Computed properties of Lu3HfPd4 (Cm)

Lu3HfPd4 was derived from YPd (Cmcm) by replacing Y by Lu, then replacing 25% of the Lu by Hf in an ordered pattern.

Method
Structure relaxed by r2SCAN in a DFT program. Relaxed separately: the hybrid HSE06, PBEsol and the machine-learned potential MACE-MPA-0.

Computing times, on virtual CPUs of a shared AMD EPYC server
Method | k-points | One run
r2SCAN | 10×10×10 | 4.7 min on 2 CPUs
PBEsol | 10×10×10 | 3.1 min on 2 CPUs
r2SCAN+SOC | 10×10×10 | 3.2 min on 12 CPUs
HSE06 | 8×8×8 | 1.9 min on 16 CPUs
MACE-MPA-0 | n/a | under 1 s on 1 CPU
One run is the wall time to compute the 8-atom cell from scratch, at fixed geometry with those k-points, plus any analysis of its bands, orbitals and charges, which differs between methods.

HSE06 tends to make a metal's bands too wide and its moments too large, so a GGA is often nearer to measurement. The density of states is a broadened average over interpolated bands, and can be 20% or more from the value at the Fermi level itself.

Structure
data_Lu3HfPd4
_symmetry_space_group_name_H-M 'Cm'
_symmetry_Int_Tables_number 8
_cell_length_a 7.046
_cell_length_b 9.007
_cell_length_c 5.375
_cell_angle_alpha 90
_cell_angle_beta 109.23
_cell_angle_gamma 90
loop_
_atom_site_label
_atom_site_fract_x
_atom_site_fract_y
_atom_site_fract_z
Hf1 0.6938 0 0.2737
Lu1 0.195 0 0.2771
Lu2 0.055 0.2448 0.7215
Pd1 0.8164 0 0.8147
Pd2 0.348 0 0.8382
Pd3 0.4185 0.2529 0.1767

Properties
Formation energy (eV/atom): r2SCAN gives −0.882, HSE06 gives −0.985, PBEsol gives −0.836, MACE-MPA-0 gives −0.878
Volume per atom (Å³): r2SCAN gives 20.13, HSE06 gives 20.49, PBEsol gives 19.65, MACE-MPA-0 gives 20.73
Density of states within 0.4 eV of E_F (states/eV per atom): r2SCAN gives 0.54, HSE06 gives 0.45, PBEsol gives 0.57

It has no band gap in r2SCAN, and the states at the Fermi level are mainly Lu d and Hf d. It has none in HSE06 either.

Stability
At 0 K, MACE-MPA-0 finds a vibration that is very soft or unstable. Its r2SCAN energy of mixing from LuPd and HfPd in the Cmcm structure is +12 meV/atom.